Relaxed structures: Fe3Co2

In Fe3Co2, every Co atom was replaced by Mn, Ni or Pt. Each began in the structure of Fe3Co2, and the atoms and the lattice relaxed within its symmetry.

Fe3Co2 (I4/mmm), spin-polarized, relaxed in PBEsol (VASP):
{"group": "I4/mmm", "cell": {"a": 2.79, "c": 14.065}, "sites": [["Co", "4e", 0, 0, 0.1991], ["Fe", "2a", 0, 0, 0], ["Fe", "4e", 0, 0, 0.3988]]}

Fe3Ni2 (I4/mmm), spin-polarized, relaxed in PBEsol (VASP):
{"group": "I4/mmm", "cell": {"a": 2.846, "c": 13.466}, "sites": [["Fe", "2a", 0, 0, 0], ["Fe", "4e", 0, 0, 0.3973], ["Ni", "4e", 0, 0, 0.1984]]}

Fe3Pt2 (I4/mmm), spin-polarized, relaxed in PBEsol (VASP):
{"group": "I4/mmm", "cell": {"a": 2.823, "c": 16.127}, "sites": [["Fe", "2a", 0, 0, 0], ["Fe", "4e", 0, 0, 0.4136], ["Pt", "4e", 0, 0, 0.1868]]}

Fe3Pt2 (I4/mmm), held on the lattice of Fe3Co2, spin-polarized, relaxed in PBEsol (VASP):
{"group": "I4/mmm", "cell": {"a": 2.79, "c": 14.065}, "sites": [["Fe", "2a", 0, 0, 0], ["Fe", "4e", 0, 0, 0.4163], ["Pt", "4e", 0, 0, 0.1862]]}
